Relaxed structures: ScSbSeTe2

In a sheet of ScSbSeTe2, one Se atom in 4 was replaced by As, Br or Bi. All runs used one cell of 20 atoms, in which the atoms and the in-plane lattice relaxed.

A sheet of ScSbSeTe2, relaxed in r2SCAN (our DFT code):
20
Lattice="4.0699 7.4377 0 -8.1399 0 0 0 0 19.9848" pbc="T T F"
Te -4.07 5.006 6.534
Te 0 5.006 6.534
Te -6.105 1.148 6.6
Te -2.035 1.148 6.6
Sb -6.105 3.593 7.991
Sb -2.035 3.593 7.991
Sc -4.07 0.007 8.436
Sc 0 0.007 8.436
Se -2.035 6.344 9.865
Se 2.035 6.344 9.865
Se -4.07 2.056 10.12
Se 0 2.056 10.12
Sc -6.105 0.956 11.549
Sc -2.035 0.956 11.549
Sb -4.07 4.807 11.994
Sb 0 4.807 11.994
Te -4.07 7.252 13.385
Te 0 7.252 13.385
Te -6.105 3.394 13.45
Te -2.035 3.394 13.45

A sheet of ScSbSeTe2, relaxed in PBEsol (our DFT code):
20
Lattice="4.0118 7.2857 0 -8.0237 0 0 0 0 19.9848" pbc="T T F"
Te -6.018 1.078 6.637
Te -2.006 1.078 6.637
Te -4.012 4.933 6.575
Te 0 4.933 6.575
Sb -6.018 3.515 8.052
Sb -2.006 3.515 8.052
Sc -4.012 7.277 8.457
Sc 0 7.277 8.457
Se -2.006 6.153 9.897
Se 2.006 6.153 9.897
Se -4.012 2.075 10.088
Se 0 2.075 10.088
Sc -6.018 0.952 11.528
Sc -2.006 0.952 11.528
Sb -4.012 4.714 11.933
Sb 0 4.714 11.933
Te -4.012 7.15 13.347
Te 0 7.15 13.347
Te -6.018 3.296 13.41
Te -2.006 3.296 13.41

A sheet of ScSbSeTe2, relaxed in N12 (VASP):
20
Lattice="3.9911 7.3132 0 -7.9822 0 0 0 0 19.9848" pbc="T T F"
Te -5.987 1.093 6.633
Te -1.996 1.093 6.633
Te -3.991 4.967 6.556
Te 0 4.967 6.556
Sb -5.987 3.531 7.993
Sb -1.996 3.531 7.993
Sc -3.991 0.017 8.481
Sc 0 0.017 8.481
Se -1.996 6.2 9.88
Se 1.996 6.2 9.88
Se -3.991 2.059 10.105
Se 0 2.059 10.105
Sc -5.987 0.929 11.504
Sc -1.996 0.929 11.504
Sb -3.991 4.729 11.992
Sb 0 4.729 11.992
Te -5.987 3.293 13.428
Te -1.996 3.293 13.428
Te -3.991 7.167 13.352
Te 0 7.167 13.352

A sheet of ScSbSeTe2, relaxed in r2SCAN+rVV10 (our DFT code):
20
Lattice="4.0467 7.3789 0 -8.0933 0 0 0 0 19.9848" pbc="T T F"
Te -4.047 4.971 6.543
Te 0 4.971 6.543
Te -6.07 1.131 6.606
Te -2.023 1.131 6.606
Sb -6.07 3.565 8.012
Sb -2.023 3.565 8.012
Sc -4.047 -0.001 8.436
Sc 0 -0.001 8.436
Se -2.023 6.277 9.874
Se 2.023 6.277 9.874
Se -4.047 2.057 10.111
Se 0 2.057 10.111
Sc -6.07 0.956 11.549
Sc -2.023 0.956 11.549
Sb -4.047 4.769 11.973
Sb 0 4.769 11.973
Te -6.07 3.363 13.442
Te -2.023 3.363 13.442
Te -4.047 7.203 13.379
Te 0 7.203 13.379

As substituting for Se in a sheet of ScSbSeTe2, 1 in 4, relaxed in r2SCAN (our DFT code):
20
Lattice="4.063 7.3364 0 -8.126 0 0 0 0 19.9848" pbc="T T F"
Te -6.089 1.103 6.6
Te -2.037 1.103 6.6
Te 0 4.915 6.563
Te -4.063 4.967 6.634
Sb -6.159 3.493 8.084
Sb -1.967 3.493 8.084
Sc 0 0.012 8.415
Sc 0 7.306 8.433
Se -2.035 6.228 9.893
Se 2.035 6.228 9.893
Se -4.063 2.076 10.07
As 0 2.18 10.073
Sc -6.082 0.991 11.542
Sc -2.044 0.991 11.542
Sb 0 4.598 11.872
Sb -4.063 4.776 11.982
Te 0 7.153 13.301
Te -6.088 3.347 13.444
Te -2.038 3.347 13.444
Te -4.063 7.216 13.376

As substituting for Se in a sheet of ScSbSeTe2, 1 in 4, relaxed in PBEsol (our DFT code):
20
Lattice="3.9462 7.2695 0 -7.8924 0 0 0 0 19.9848" pbc="T T F"
Te -5.914 1.098 6.62
Te -1.978 1.098 6.62
Te 0 4.927 6.575
Te -3.946 4.998 6.607
Sb -5.953 3.497 8.107
Sb -1.939 3.497 8.107
Sc 0 0.006 8.455
Sc 0 7.228 8.454
Se -1.974 6.126 9.916
Se 1.974 6.126 9.916
As 0 2.184 10.047
Se -3.946 2.09 10.062
Sc -5.921 0.99 11.518
Sc -1.971 0.99 11.518
Sb 0 4.554 11.831
Sb -3.946 4.694 11.946
Te 0 7.09 13.302
Te -5.919 3.257 13.436
Te -1.974 3.257 13.436
Te -3.946 7.126 13.377

As substituting for Se in a sheet of ScSbSeTe2, 1 in 4, relaxed in N12 (VASP):
20
Lattice="3.9071 7.3056 0 -7.8142 0 0 0 0 19.9848" pbc="T T F"
Te -5.858 1.124 6.615
Te -1.956 1.124 6.615
Te -3.907 5.043 6.605
Te 0 4.971 6.564
Sb -5.897 3.519 8.062
Sb -1.917 3.519 8.062
Sc 0 0.027 8.482
Sc 0 7.282 8.479
Se -1.954 6.185 9.909
Se 1.954 6.185 9.909
Se -3.907 2.083 10.064
As 0 2.182 10.053
Sc -5.867 0.984 11.488
Sc -1.947 0.984 11.488
Sb 0 4.554 11.876
Sb -3.907 4.71 11.996
Te 0 7.094 13.297
Te -5.856 3.245 13.45
Te -1.958 3.245 13.45
Te -3.907 7.144 13.383

As substituting for Se in a sheet of ScSbSeTe2, 1 in 4, relaxed in r2SCAN+rVV10 (our DFT code):
20
Lattice="4.0379 7.2863 0 -8.0758 0 0 0 0 19.9848" pbc="T T F"
Te -6.051 1.092 6.607
Te -2.025 1.092 6.607
Te -4.038 4.94 6.633
Te 0 4.888 6.567
Sb -6.117 3.475 8.099
Sb -1.958 3.475 8.099
Sc 0 0.008 8.419
Sc 0 7.252 8.433
Se -2.021 6.168 9.899
Se 2.021 6.168 9.899
Se -4.038 2.075 10.066
As 0 2.175 10.066
Sc -6.047 0.988 11.542
Sc -2.028 0.988 11.542
Sb 0 4.57 11.855
Sb -4.038 4.739 11.966
Te 0 7.111 13.298
Te -6.051 3.319 13.439
Te -2.024 3.319 13.439
Te -4.038 7.168 13.374

Br substituting for Se in a sheet of ScSbSeTe2, 1 in 4, relaxed in r2SCAN (our DFT code):
20
Lattice="4.0596 7.5191 0 -8.1192 0 0 0 0 19.9848" pbc="T T F"
Te -4.06 5.196 6.475
Te 0 5.172 6.454
Te -6.091 1.206 6.566
Te -2.028 1.206 6.566
Sb -6.107 3.701 7.858
Sb -2.012 3.701 7.858
Sc -4.06 7.501 8.337
Sc -4.06 0.065 8.434
Se -2.043 6.463 9.836
Se 2.043 6.463 9.836
Br 0 2.024 10.217
Se -4.06 2.053 10.192
Sc -5.989 0.868 11.643
Sc -2.13 0.868 11.643
Sb -4.06 4.81 11.988
Sb 0 4.842 12.114
Te -4.06 7.259 13.39
Te -6.059 3.362 13.461
Te -2.06 3.362 13.461
Te 0 7.279 13.517

Br substituting for Se in a sheet of ScSbSeTe2, 1 in 4, relaxed in PBEsol (our DFT code):
20
Lattice="4.007 7.3073 0 -8.014 0 0 0 0 19.9848" pbc="T T F"
Te -4.007 5.018 6.467
Te 0 5.033 6.5
Te -6.012 1.068 6.613
Te -2.002 1.068 6.613
Sb -5.996 3.57 7.889
Sb -2.018 3.57 7.889
Sc -4.007 7.239 8.406
Sc -4.007 0.022 8.478
Se -2.015 6.179 9.908
Se 2.015 6.179 9.908
Se -4.007 2.088 10.118
Br 0 2.054 10.125
Sc -5.923 0.897 11.593
Sc -2.091 0.897 11.593
Sb -4.007 4.72 11.957
Sb 0 4.751 12.072
Te -5.988 3.271 13.443
Te -2.026 3.271 13.443
Te -4.007 7.162 13.355
Te 0 7.166 13.476

Br substituting for Se in a sheet of ScSbSeTe2, 1 in 4, relaxed in N12 (VASP):
20
Lattice="3.9887 7.3311 0 -7.9774 0 0 0 0 19.9848" pbc="T T F"
Te -3.989 5.064 6.445
Te 0 5.061 6.477
Te -5.983 1.087 6.602
Te -1.995 1.087 6.602
Sb -5.968 3.589 7.832
Sb -2.009 3.589 7.832
Sc -3.989 7.281 8.41
Sc -3.989 0.043 8.494
Se -2.006 6.225 9.89
Se 2.006 6.225 9.89
Se -3.989 2.068 10.139
Br 0 2.053 10.135
Sc -5.882 0.87 11.581
Sc -2.095 0.87 11.581
Sb -3.989 4.73 12.019
Sb 0 4.747 12.133
Te -3.989 7.175 13.361
Te -5.955 3.265 13.47
Te -2.023 3.265 13.47
Te 0 7.175 13.485

Br substituting for Se in a sheet of ScSbSeTe2, 1 in 4, relaxed in r2SCAN+rVV10 (our DFT code):
20
Lattice="4.032 7.4618 0 -8.0639 0 0 0 0 19.9848" pbc="T T F"
Te 0 5.136 6.464
Te -4.032 5.156 6.484
Te -6.049 1.186 6.568
Te -2.015 1.186 6.568
Sb -6.064 3.666 7.88
Sb -1.999 3.666 7.88
Sc -4.032 7.442 8.343
Sc -4.032 0.057 8.435
Se -2.029 6.395 9.846
Se 2.029 6.395 9.846
Br 0 2.022 10.212
Se -4.032 2.057 10.18
Sc -5.952 0.87 11.641
Sc -2.112 0.87 11.641
Sb -4.032 4.779 11.966
Sb 0 4.812 12.089
Te -4.032 7.213 13.387
Te -6.02 3.337 13.451
Te -2.044 3.337 13.451
Te 0 7.229 13.513

Bi substituting for Se in a sheet of ScSbSeTe2, 1 in 4, relaxed in r2SCAN (our DFT code):
20
Lattice="4.0994 7.4262 0 -8.1988 0 0 0 0 19.9848" pbc="T T F"
Te 0 4.983 6.514
Te -4.099 5.079 6.477
Te -6.13 1.1 6.582
Te -2.069 1.1 6.582
Sb -6.19 3.556 7.971
Sb -2.009 3.556 7.971
Sc -4.099 7.338 8.3
Sc 0 7.39 8.453
Se -2.06 6.33 9.892
Se 2.06 6.33 9.892
Se -4.099 2.051 10.108
Bi 0 2.324 10.058
Sc -6.024 0.932 11.639
Sc -2.175 0.932 11.639
Sb 0 4.702 12.01
Sb -4.099 4.819 11.976
Te -4.099 7.28 13.349
Te -6.114 3.392 13.478
Te -2.084 3.392 13.478
Te 0 7.289 13.48

Bi substituting for Se in a sheet of ScSbSeTe2, 1 in 4, relaxed in PBEsol (our DFT code):
20
Lattice="3.9729 7.35 0 -7.9458 0 0 0 0 19.9848" pbc="T T F"
Te -3.973 5.133 6.421
Te 0 4.989 6.534
Te -5.944 1.085 6.612
Te -2.001 1.085 6.612
Sb -5.939 3.566 7.976
Sb -2.007 3.566 7.976
Sc -3.973 7.249 8.372
Sc 0 7.301 8.472
Se -1.99 6.2 9.922
Se 1.99 6.2 9.922
Bi 0 2.345 10.01
Se -3.973 2.064 10.096
Sc -5.871 0.923 11.625
Sc -2.075 0.923 11.625
Sb -3.973 4.715 11.943
Sb 0 4.691 11.965
Te -3.973 7.163 13.368
Te -5.944 3.288 13.458
Te -2.002 3.288 13.458
Te 0 7.24 13.479

Bi substituting for Se in a sheet of ScSbSeTe2, 1 in 4, relaxed in N12 (VASP):
20
Lattice="3.9366 7.3976 0 -7.8732 0 0 0 0 19.9848" pbc="T T F"
Te -3.937 5.2 6.403
Te 0 5.038 6.518
Te -5.898 1.121 6.609
Te -1.975 1.121 6.609
Sb -5.884 3.601 7.92
Sb -1.989 3.601 7.92
Sc -3.937 7.303 8.392
Sc 0 7.377 8.498
Se -1.971 6.272 9.908
Se 1.971 6.272 9.908
Bi 0 2.379 10.002
Se -3.937 2.059 10.113
Sc -5.811 0.898 11.607
Sc -2.062 0.898 11.607
Sb -3.937 4.737 12.009
Sb 0 4.687 12.019
Te -3.937 7.192 13.379
Te -5.886 3.271 13.475
Te -1.988 3.271 13.475
Te 0 7.254 13.475

Bi substituting for Se in a sheet of ScSbSeTe2, 1 in 4, relaxed in r2SCAN+rVV10 (our DFT code):
20
Lattice="4.0709 7.3722 0 -8.1417 0 0 0 0 19.9848" pbc="T T F"
Te -4.071 5.05 6.468
Te 0 4.954 6.521
Te -6.088 1.09 6.589
Te -2.054 1.09 6.589
Sb -6.137 3.54 7.986
Sb -2.005 3.54 7.986
Sc -4.071 7.282 8.309
Sc 0 7.332 8.452
Se -2.045 6.263 9.899
Se 2.045 6.263 9.899
Se -4.071 2.052 10.101
Bi 0 2.311 10.052
Sc -5.99 0.929 11.636
Sc -2.152 0.929 11.636
Sb 0 4.677 11.995
Sb -4.071 4.776 11.957
Te -4.071 7.225 13.35
Te -6.074 3.36 13.472
Te -2.068 3.36 13.472
Te 0 7.243 13.479
